Relaxed structures: Ni8Zn5HgGe2

Biaxial strain was applied to Ni8Zn5HgGe2 in the (001) plane. Positive strain is tensile. Indices refer to the conventional cell of the ordered crystal (Cmmm). The atoms and the rest of the lattice relaxed, so that the only stress is the imposed one.

Ni8Zn5HgGe2 (Cmmm), +0.8% biaxial strain in the (001) plane, relaxed in r2SCAN (VASP):
{"group": "Cmmm", "cell": {"a": 6.498, "b": 10.976, "c": 5.508}, "sites": [["Ge", "2b", 0, 0.5, 0], ["Ge", "2d", 0, 0, 0.5], ["Hg", "2a", 0, 0, 0], ["Ni", "16r", 0.233, 0.3743, 0.2561], ["Zn", "2c", 0, 0.5, 0.5], ["Zn", "4i", 0, 0.2455, 0], ["Zn", "4j", 0, 0.2446, 0.5]]}

Ni8Zn5HgGe2 (Cmmm), +0.8% biaxial strain in the (001) plane, relaxed in PBEsol (VASP):
{"group": "Cmmm", "cell": {"a": 6.476, "b": 10.991, "c": 5.468}, "sites": [["Ge", "2b", 0, 0.5, 0], ["Ge", "2d", 0, 0, 0.5], ["Hg", "2a", 0, 0, 0], ["Ni", "16r", 0.2329, 0.3741, 0.2556], ["Zn", "2c", 0, 0.5, 0.5], ["Zn", "4i", 0, 0.2446, 0], ["Zn", "4j", 0, 0.2444, 0.5]]}

Ni8Zn5HgGe2 (Cmmm), +1.6% biaxial strain in the (001) plane, relaxed in r2SCAN (VASP):
{"group": "Cmmm", "cell": {"a": 6.55, "b": 11.063, "c": 5.449}, "sites": [["Ge", "2b", 0, 0.5, 0], ["Ge", "2d", 0, 0, 0.5], ["Hg", "2a", 0, 0, 0], ["Ni", "16r", 0.2324, 0.3741, 0.2555], ["Zn", "2c", 0, 0.5, 0.5], ["Zn", "4i", 0, 0.2449, 0], ["Zn", "4j", 0, 0.2443, 0.5]]}

Ni8Zn5HgGe2 (Cmmm), +1.6% biaxial strain in the (001) plane, relaxed in PBEsol (VASP):
{"group": "Cmmm", "cell": {"a": 6.528, "b": 11.078, "c": 5.412}, "sites": [["Ge", "2b", 0, 0.5, 0], ["Ge", "2d", 0, 0, 0.5], ["Hg", "2a", 0, 0, 0], ["Ni", "16r", 0.2323, 0.3739, 0.2549], ["Zn", "2c", 0, 0.5, 0.5], ["Zn", "4i", 0, 0.244, 0], ["Zn", "4j", 0, 0.2441, 0.5]]}

Ni8Zn5HgGe2 (Cmmm), +2.4% biaxial strain in the (001) plane, relaxed in r2SCAN (VASP):
{"group": "Cmmm", "cell": {"a": 6.601, "b": 11.15, "c": 5.401}, "sites": [["Ge", "2b", 0, 0.5, 0], ["Ge", "2d", 0, 0, 0.5], ["Hg", "2a", 0, 0, 0], ["Ni", "16r", 0.2318, 0.3739, 0.2549], ["Zn", "2c", 0, 0.5, 0.5], ["Zn", "4i", 0, 0.2445, 0], ["Zn", "4j", 0, 0.2441, 0.5]]}

Ni8Zn5HgGe2 (Cmmm), +2.4% biaxial strain in the (001) plane, relaxed in PBEsol (VASP):
{"group": "Cmmm", "cell": {"a": 6.579, "b": 11.165, "c": 5.365}, "sites": [["Ge", "2b", 0, 0.5, 0], ["Ge", "2d", 0, 0, 0.5], ["Hg", "2a", 0, 0, 0], ["Ni", "16r", 0.2317, 0.3737, 0.2544], ["Zn", "2c", 0, 0.5, 0.5], ["Zn", "4i", 0, 0.2434, 0], ["Zn", "4j", 0, 0.2438, 0.5]]}

Ni8Zn5HgGe2 (Cmmm), +2.4% biaxial strain in the (001) plane, other dimensions held, relaxed in r2SCAN (VASP):
{"group": "Cmmm", "cell": {"a": 6.601, "b": 11.15, "c": 5.588}, "sites": [["Ge", "2b", 0, 0.5, 0], ["Ge", "2d", 0, 0, 0.5], ["Hg", "2a", 0, 0, 0], ["Ni", "16r", 0.2324, 0.3748, 0.256], ["Zn", "2c", 0, 0.5, 0.5], ["Zn", "4i", 0, 0.2454, 0], ["Zn", "4j", 0, 0.245, 0.5]]}

Ni8Zn5HgGe2 (Cmmm), +2.4% biaxial strain in the (001) plane, other dimensions held, relaxed in PBEsol (VASP):
{"group": "Cmmm", "cell": {"a": 6.579, "b": 11.165, "c": 5.54}, "sites": [["Ge", "2b", 0, 0.5, 0], ["Ge", "2d", 0, 0, 0.5], ["Hg", "2a", 0, 0, 0], ["Ni", "16r", 0.2322, 0.3745, 0.2553], ["Zn", "2c", 0, 0.5, 0.5], ["Zn", "4i", 0, 0.2444, 0], ["Zn", "4j", 0, 0.2448, 0.5]]}
